TiV2Co3Ge3 (Amm2)

TiV2Co3Ge3 was derived from TiCoGe (P-62m) by replacing 66.7% of the Ti by V in an ordered pattern.

How was it computed?
PBEsol: plane-wave DFT, gave the structure
SevenNet-0: machine-learned potential, relaxed for itself
r2SCAN: meta-GGA DFT, relaxed for itself

Computing times, on virtual CPUs of a shared AMD EPYC server
Method | k-points | One run
PBEsol | 6×6×9 | 1.8 min on 1 CPU
r2SCAN | 6×6×9 | 1.9 min on 1 CPU
SevenNet-0 | n/a | under 1 s on 1 CPU
PBEsol+DMFT (w2dynamics) | 10×6×6 | not given
One run is the wall time to compute the 9-atom cell from scratch, at fixed geometry with those k-points, plus any analysis of its bands, orbitals and charges, which differs between methods. DMFT's k-points and times are for primitive cells, which can have fewer atoms, and one run covers its bands and all the iterations of its loop.

The density of states is a broadened average over interpolated bands, and can be 20% or more from the value at the Fermi level itself. The spins were started parallel, and another order may lie lower.

What does the calculation predict?
Formation energy (eV/atom): PBEsol gives −0.450, SevenNet-0 gives −0.430
Spin moment per atom (μB): PBEsol gives 0.24, r2SCAN gives 0.55
Volume per atom (Å³): PBEsol gives 12.74, SevenNet-0 gives 13.30
Bulk modulus (GPa): PBEsol gives 194, SevenNet-0 gives 160
Density of states within 0.4 eV of E_F (states/eV per atom): PBEsol gives 0.98, r2SCAN gives 0.57
Shear modulus (GPa): PBEsol gives 92, SevenNet-0 gives 39

It has no band gap in PBEsol, and the states at the Fermi level are mainly V d and Co d. Dynamical mean-field theory (PBEsol+DMFT in w2dynamics; U = 7.3 eV and J = 0.88 eV on Co d; U = 3.7 eV and J = 0.57 eV on Ti d; U = 4.9 eV and J = 0.64 eV on V d) describes the paramagnet at 600 K. Such results depend on U and J. The paramagnet is a Fermi liquid. It has a mass enhancement of 1.6 and no large unscreened d moment.

What is known of its stability?
At 0 K, PBEsol finds no imaginary vibration at the zone centre, though SevenNet-0 finds it unstable, with imaginary vibration in a supercell of 72 atoms (down to 25i cm⁻¹). Its PBEsol energy of mixing from TiCoGe and VCoGe in the P-62m structure is −4 meV/atom.

Where are the atoms?
data_TiV2Co3Ge3
_symmetry_space_group_name_H-M 'Amm2'
_symmetry_Int_Tables_number 38
_cell_length_a 3.616
_cell_length_b 10.573
_cell_length_c 5.999
_cell_angle_alpha 90
_cell_angle_beta 90
_cell_angle_gamma 90
loop_
_atom_site_label
_atom_site_fract_x
_atom_site_fract_y
_atom_site_fract_z
V1 0 0.2121 0.2089
Ti1 0 0 0.575
Co1 0.5 0.3794 0.3767
Co2 0.5 0 0.2499
Ge1 0 0 0.0092
Ge2 0.5 0.171 0.4974